Relaxed structures: HfTi3Se8

Hydrostatic pressure was applied to HfTi3Se8. The atoms and the lattice relaxed at each pressure.

HfTi3Se8 (C2/m), at 0.5 GPa, relaxed in r2SCAN (VASP):
{"group": "C2/m", "cell": {"a": 11.538, "b": 7.249, "c": 6.464, "beta": 90.1}, "sites": [["Hf", "2d", 0, 0.5, 0.5], ["Se", "4i", 0.1245, 0.5, 0.8508], ["Se", "4i", 0.126, 0, 0.8427], ["Se", "8j", 0.128, 0.2414, 0.3407], ["Ti", "2c", 0, 0, 0.5], ["Ti", "4e", 0.25, 0.25, 0]]}

HfTi3Se8 (C2/m), at 0.5 GPa, relaxed in PBEsol (VASP):
{"group": "C2/m", "cell": {"a": 11.264, "b": 7.062, "c": 6.45, "beta": 90.09}, "sites": [["Hf", "2d", 0, 0.5, 0.5], ["Se", "4i", 0.1167, 0.5, 0.8572], ["Se", "4i", 0.1177, 0, 0.8478], ["Se", "8j", 0.136, 0.2408, 0.3453], ["Ti", "2c", 0, 0, 0.5], ["Ti", "4e", 0.25, 0.25, 0]]}

HfTi3Se8 (C2/m), at 1 GPa, relaxed in r2SCAN (VASP):
{"group": "C2/m", "cell": {"a": 11.491, "b": 7.231, "c": 6.455, "beta": 90.1}, "sites": [["Hf", "2d", 0, 0.5, 0.5], ["Se", "4i", 0.1235, 0.5, 0.8518], ["Se", "4i", 0.1249, 0, 0.8436], ["Se", "8j", 0.129, 0.2413, 0.3415], ["Ti", "2c", 0, 0, 0.5], ["Ti", "4e", 0.25, 0.25, 0]]}

HfTi3Se8 (C2/m), at 1 GPa, relaxed in PBEsol (VASP):
{"group": "C2/m", "cell": {"a": 11.226, "b": 7.043, "c": 6.441, "beta": 90.09}, "sites": [["Hf", "2d", 0, 0.5, 0.5], ["Se", "4i", 0.1158, 0.5, 0.858], ["Se", "4i", 0.1168, 0, 0.8484], ["Se", "8j", 0.1369, 0.2408, 0.3458], ["Ti", "2c", 0, 0, 0.5], ["Ti", "4e", 0.25, 0.25, 0]]}

HfTi3Se8 (C2/m), at 1.5 GPa, relaxed in r2SCAN (VASP):
{"group": "C2/m", "cell": {"a": 11.447, "b": 7.215, "c": 6.445, "beta": 90.09}, "sites": [["Hf", "2d", 0, 0.5, 0.5], ["Se", "4i", 0.1226, 0.5, 0.8528], ["Se", "4i", 0.1239, 0, 0.8444], ["Se", "8j", 0.1299, 0.2413, 0.3423], ["Ti", "2c", 0, 0, 0.5], ["Ti", "4e", 0.25, 0.25, 0]]}

HfTi3Se8 (C2/m), at 1.5 GPa, relaxed in PBEsol (VASP):
{"group": "C2/m", "cell": {"a": 11.191, "b": 7.024, "c": 6.431, "beta": 90.09}, "sites": [["Hf", "2d", 0, 0.5, 0.5], ["Se", "4i", 0.115, 0.5, 0.8587], ["Se", "4i", 0.1159, 0, 0.849], ["Se", "8j", 0.1377, 0.2408, 0.3463], ["Ti", "2c", 0, 0, 0.5], ["Ti", "4e", 0.25, 0.25, 0]]}

HfTi3Se8 (C2/m), at 2 GPa, relaxed in r2SCAN (VASP):
{"group": "C2/m", "cell": {"a": 11.409, "b": 7.198, "c": 6.436, "beta": 90.09}, "sites": [["Hf", "2d", 0, 0.5, 0.5], ["Se", "4i", 0.1218, 0.5, 0.8535], ["Se", "4i", 0.123, 0, 0.845], ["Se", "8j", 0.1308, 0.2413, 0.3429], ["Ti", "2c", 0, 0, 0.5], ["Ti", "4e", 0.25, 0.25, 0]]}

HfTi3Se8 (C2/m), at 2 GPa, relaxed in PBEsol (VASP):
{"group": "C2/m", "cell": {"a": 11.16, "b": 7.006, "c": 6.422, "beta": 90.09}, "sites": [["Hf", "2d", 0, 0.5, 0.5], ["Se", "4i", 0.1143, 0.5, 0.8593], ["Se", "4i", 0.1152, 0, 0.8495], ["Se", "8j", 0.1384, 0.2408, 0.3468], ["Ti", "2c", 0, 0, 0.5], ["Ti", "4e", 0.25, 0.25, 0]]}
